Monoclinic CdI2Cl from first principles

This crystal was modelled from CdI3 (C2) by replacing 33.3% of the I by Cl in an ordered pattern.

How was it computed?
The geometry is from PBEsol (our DFT code, 420 eV cutoff) under symmetry constraints. Values from the hybrid HSE06 (our DFT code) and r2SCAN (VASP) follow a separate relaxation.

Computing times, on virtual CPUs of a shared AMD EPYC server
Method | k-points | One run
PBEsol (our DFT code) | 5×5×3 | 76 s on 1 CPU
r2SCAN (VASP) | 5×5×3 | not given
HSE06 (our DFT code) | 3×3×2 | 82 s on 2 CPUs
One run is the wall time to compute the 8-atom cell from scratch, at fixed geometry with those k-points, plus any analysis of its bands, orbitals and charges, which differs between methods. Semilocal runs correct the energies, forces and stresses of HSE06 (our DFT code) for a coarse k-mesh, and a single run's time leaves them out.

Spin-orbit coupling is left out of the properties listed below, though the crystal holds I. The formation energy's elemental references include the I2 molecule. The HSE06 k-mesh is coarse, which can put its gap about 0.05 eV off.

Where are the atoms?
The crystal is monoclinic (C2). Its primitive cell in extended XYZ format, in Å:
8
Lattice="6.3364 -3.1447 -0.2046 6.3364 3.1447 -0.2046 -5.511 0 8.1863" pbc="T T T"
Cd 1.903 -0.04 0.625
Cd 5.259 -0.04 7.152
Cl 6.336 1.612 -0.205
Cl 3.581 1.452 3.889
I 3.17 -1.668 6.316
I 3.992 -1.668 1.461
I 1.184 1.525 2.801
I 5.978 1.525 4.977

What does the calculation predict?
Property | Method and value
Band gap (eV) | PBEsol gives 1.72, HSE06 gives 2.76, r2SCAN gives 1.96
Formation energy (eV/atom) | PBEsol gives −0.679, HSE06 gives −0.687, r2SCAN gives −0.752
Volume per atom (Å³) | PBEsol gives 39.89, HSE06 gives 46.44, r2SCAN gives 41.01
Mean static permittivity | PBEsol gives 10.8

In PBEsol the gap is nearly direct; the valence edge is mainly I p; the conduction edge is mainly I p and Cl p. Local-orbital LDA in the program CP2K disagrees on the volume per atom, giving 35.62 Å³. The machine-learned potential PET-OMat-S+D3(BJ) has no result, as it relaxes the crystal to another structure.

What is known of its stability?
At 0 K, PBEsol finds no imaginary vibration at the zone centre.